Relaxed structures: ErIr2Si2

Films of ErIr2Si2 with (100) faces were cut to different thicknesses. Each has the bulk's composition, and bare surfaces. The in-plane lattice was held at the bulk's, and all atoms relaxed.

ErIr2Si2 (I4/mmm), spin-polarized, relaxed in PBEsol (our DFT code):
{"group": "I4/mmm", "cell": {"a": 4.038, "c": 9.907}, "sites": [["Er", "2a", 0, 0, 0], ["Ir", "4d", 0, 0.5, 0.25], ["Si", "4e", 0, 0, 0.3778]]}

ErIr2Si2 (I4/mmm), spin-polarized, relaxed in r2SCAN (VASP):
{"group": "I4/mmm", "cell": {"a": 4.064, "c": 9.886}, "sites": [["Er", "2a", 0, 0, 0], ["Ir", "4d", 0, 0.5, 0.25], ["Si", "4e", 0, 0, 0.3779]]}

The (100) surface of ErIr2Si2 (I4/mmm), 4.0 Å film, spin-polarized, relaxed in PBEsol (our DFT code):
10
Lattice="9.9071 0 0 0 4.038 0 0 0 15.019" pbc="T T F"
Si 1.286 2.019 6.327
Si 8.621 2.019 6.327
Ir 2.384 0 6.602
Ir 7.523 0 6.602
Er 4.954 2.019 6.742
Er 0 0 8.277
Ir 2.569 2.019 8.417
Ir 7.338 2.019 8.417
Si 3.668 0 8.692
Si 6.239 0 8.692

The (100) surface of ErIr2Si2 (I4/mmm), 4.0 Å film, spin-polarized, relaxed in r2SCAN (our DFT code) (doubtful):
10
Lattice="9.8885 0 0 0 4.0574 0 0 0 15.019" pbc="T T F"
Si 1.304 2.029 6.316
Si 8.584 2.029 6.316
Ir 2.389 0 6.588
Ir 7.5 0 6.588
Er 4.944 2.029 6.817
Er 0 0 8.202
Ir 2.555 2.029 8.431
Ir 7.333 2.029 8.431
Si 3.64 0 8.703
Si 6.248 0 8.703
